Relaxed structures: Re3B

Hydrostatic pressure was applied to Re3B. The atoms and the lattice relaxed at each pressure.

Re3B (Cmcm), at 5 GPa, relaxed in r2SCAN (VASP):
{"group": "Cmcm", "cell": {"a": 2.886, "b": 9.317, "c": 7.257}, "sites": [["B", "4c", 0, 0.2544, 0.25], ["Re", "4c", 0, 0.4247, 0.75], ["Re", "8f", 0, 0.1332, 0.5644]]}

Re3B (Cmcm), at 5 GPa, relaxed in PBEsol (GPAW):
{"group": "Cmcm", "cell": {"a": 2.868, "b": 9.289, "c": 7.241}, "sites": [["B", "4c", 0, 0.2545, 0.25], ["Re", "4c", 0, 0.4247, 0.75], ["Re", "8f", 0, 0.1331, 0.5646]]}

Re3B (Cmcm), at 10 GPa, relaxed in r2SCAN (VASP):
{"group": "Cmcm", "cell": {"a": 2.875, "b": 9.282, "c": 7.227}, "sites": [["B", "4c", 0, 0.2543, 0.25], ["Re", "4c", 0, 0.4249, 0.75], ["Re", "8f", 0, 0.1333, 0.5641]]}

Re3B (Cmcm), at 10 GPa, relaxed in PBEsol (GPAW):
{"group": "Cmcm", "cell": {"a": 2.857, "b": 9.254, "c": 7.211}, "sites": [["B", "4c", 0, 0.2544, 0.25], ["Re", "4c", 0, 0.425, 0.75], ["Re", "8f", 0, 0.1332, 0.5644]]}

Re3B (Cmcm), at 15 GPa, relaxed in r2SCAN (VASP):
{"group": "Cmcm", "cell": {"a": 2.865, "b": 9.249, "c": 7.199}, "sites": [["B", "4c", 0, 0.2543, 0.25], ["Re", "4c", 0, 0.4252, 0.75], ["Re", "8f", 0, 0.1334, 0.5639]]}

Re3B (Cmcm), at 15 GPa, relaxed in PBEsol (GPAW):
{"group": "Cmcm", "cell": {"a": 2.846, "b": 9.221, "c": 7.183}, "sites": [["B", "4c", 0, 0.2543, 0.25], ["Re", "4c", 0, 0.4252, 0.75], ["Re", "8f", 0, 0.1333, 0.5642]]}

Re3B (Cmcm), at 20 GPa, relaxed in r2SCAN (VASP):
{"group": "Cmcm", "cell": {"a": 2.855, "b": 9.217, "c": 7.172}, "sites": [["B", "4c", 0, 0.2542, 0.25], ["Re", "4c", 0, 0.4254, 0.75], ["Re", "8f", 0, 0.1335, 0.5637]]}

Re3B (Cmcm), at 20 GPa, relaxed in PBEsol (GPAW):
{"group": "Cmcm", "cell": {"a": 2.837, "b": 9.189, "c": 7.156}, "sites": [["B", "4c", 0, 0.2542, 0.25], ["Re", "4c", 0, 0.4254, 0.75], ["Re", "8f", 0, 0.1334, 0.564]]}
